Relaxed structures: MgZnO2

Hydrostatic pressure was applied to MgZnO2. The atoms and the lattice relaxed at each pressure.

MgZnO2 (P-6m2), relaxed in PBEsol (VASP):
{"group": "P-6m2", "cell": {"a": 3.475, "c": 4.281}, "sites": [["Mg", "1a", 0, 0, 0], ["O", "1b", 0, 0, 0.5], ["O", "1c", "1/3", "2/3", 0], ["Zn", "1d", "1/3", "2/3", 0.5]]}

MgZnO2 (P-6m2), relaxed in WC (Quantum ESPRESSO):
{"group": "P-6m2", "cell": {"a": 3.474, "c": 4.287}, "sites": [["Mg", "1a", 0, 0, 0], ["O", "1b", 0, 0, 0.5], ["O", "1c", "1/3", "2/3", 0], ["Zn", "1d", "1/3", "2/3", 0.5]]}

MgZnO2 (P-6m2), relaxed in LDA (CP2K):
{"group": "P-6m2", "cell": {"a": 3.45, "c": 4.267}, "sites": [["Mg", "1a", 0, 0, 0], ["O", "1b", 0, 0, 0.5], ["O", "1c", "1/3", "2/3", 0], ["Zn", "1d", "1/3", "2/3", 0.5]]}

MgZnO2 (P-6m2), at 1.5 GPa, relaxed in PBEsol (VASP):
{"group": "P-6m2", "cell": {"a": 3.464, "c": 4.266}, "sites": [["Mg", "1a", 0, 0, 0], ["O", "1b", 0, 0, 0.5], ["O", "1c", "1/3", "2/3", 0], ["Zn", "1d", "1/3", "2/3", 0.5]]}

MgZnO2 (P-6m2), at 1.5 GPa, relaxed in WC (Quantum ESPRESSO):
{"group": "P-6m2", "cell": {"a": 3.462, "c": 4.272}, "sites": [["Mg", "1a", 0, 0, 0], ["O", "1b", 0, 0, 0.5], ["O", "1c", "1/3", "2/3", 0], ["Zn", "1d", "1/3", "2/3", 0.5]]}

MgZnO2 (P-6m2), at 1.5 GPa, relaxed in LDA (CP2K):
{"group": "P-6m2", "cell": {"a": 3.44, "c": 4.252}, "sites": [["Mg", "1a", 0, 0, 0], ["O", "1b", 0, 0, 0.5], ["O", "1c", "1/3", "2/3", 0], ["Zn", "1d", "1/3", "2/3", 0.5]]}

MgZnO2 (P-6m2), at 3 GPa, relaxed in PBEsol (VASP):
{"group": "P-6m2", "cell": {"a": 3.453, "c": 4.252}, "sites": [["Mg", "1a", 0, 0, 0], ["O", "1b", 0, 0, 0.5], ["O", "1c", "1/3", "2/3", 0], ["Zn", "1d", "1/3", "2/3", 0.5]]}

MgZnO2 (P-6m2), at 3 GPa, relaxed in WC (Quantum ESPRESSO):
{"group": "P-6m2", "cell": {"a": 3.451, "c": 4.258}, "sites": [["Mg", "1a", 0, 0, 0], ["O", "1b", 0, 0, 0.5], ["O", "1c", "1/3", "2/3", 0], ["Zn", "1d", "1/3", "2/3", 0.5]]}

MgZnO2 (P-6m2), at 3 GPa, relaxed in LDA (CP2K):
{"group": "P-6m2", "cell": {"a": 3.429, "c": 4.238}, "sites": [["Mg", "1a", 0, 0, 0], ["O", "1b", 0, 0, 0.5], ["O", "1c", "1/3", "2/3", 0], ["Zn", "1d", "1/3", "2/3", 0.5]]}

MgZnO2 (P-6m2), at 4.5 GPa, relaxed in PBEsol (VASP):
{"group": "P-6m2", "cell": {"a": 3.442, "c": 4.238}, "sites": [["Mg", "1a", 0, 0, 0], ["O", "1b", 0, 0, 0.5], ["O", "1c", "1/3", "2/3", 0], ["Zn", "1d", "1/3", "2/3", 0.5]]}

MgZnO2 (P-6m2), at 4.5 GPa, relaxed in WC (Quantum ESPRESSO):
{"group": "P-6m2", "cell": {"a": 3.441, "c": 4.244}, "sites": [["Mg", "1a", 0, 0, 0], ["O", "1b", 0, 0, 0.5], ["O", "1c", "1/3", "2/3", 0], ["Zn", "1d", "1/3", "2/3", 0.5]]}

MgZnO2 (P-6m2), at 4.5 GPa, relaxed in LDA (CP2K):
{"group": "P-6m2", "cell": {"a": 3.419, "c": 4.225}, "sites": [["Mg", "1a", 0, 0, 0], ["O", "1b", 0, 0, 0.5], ["O", "1c", "1/3", "2/3", 0], ["Zn", "1d", "1/3", "2/3", 0.5]]}
